Relaxed structures: BiVS2Se2

Sheets with different numbers of (100) layers were taken from layered BiVS2Se2, stacked as in the bulk. Indices refer to the conventional cell of the ordered crystal (Pm). Each sheet stands free in vacuum, and its atoms and in-plane lattice relaxed.

A sheet of BiVS2Se2 (Pm), 1 layer, relaxed in PBE+D3(BJ) (GPAW):
6
Lattice="3.5866 0 0 0 6.7763 0 0 0 16.1027" pbc="T T F"
Se 0 1.886 6.476
Se 1.793 5.878 6.676
Bi 1.793 3.369 7.922
V 0 6.694 8.37
S 1.793 0.993 9.433
S 0 4.898 9.584

A sheet of BiVS2Se2 (Pm), 2 layers, relaxed in PBE+D3(BJ) (GPAW):
12
Lattice="3.5849 0 0 0 6.7921 0 0 0 21.5682" pbc="T T F"
Se 0 1.921 6.459
Se 1.792 5.865 6.623
Bi 1.792 3.389 7.922
V 0 6.705 8.297
S 1.792 0.967 9.376
S 0 4.956 9.579
Se 0 2.156 11.975
Se 1.792 6.121 12.184
Bi 1.792 3.624 13.437
V 0 0.161 13.854
S 1.792 1.24 14.925
S 0 5.166 15.084
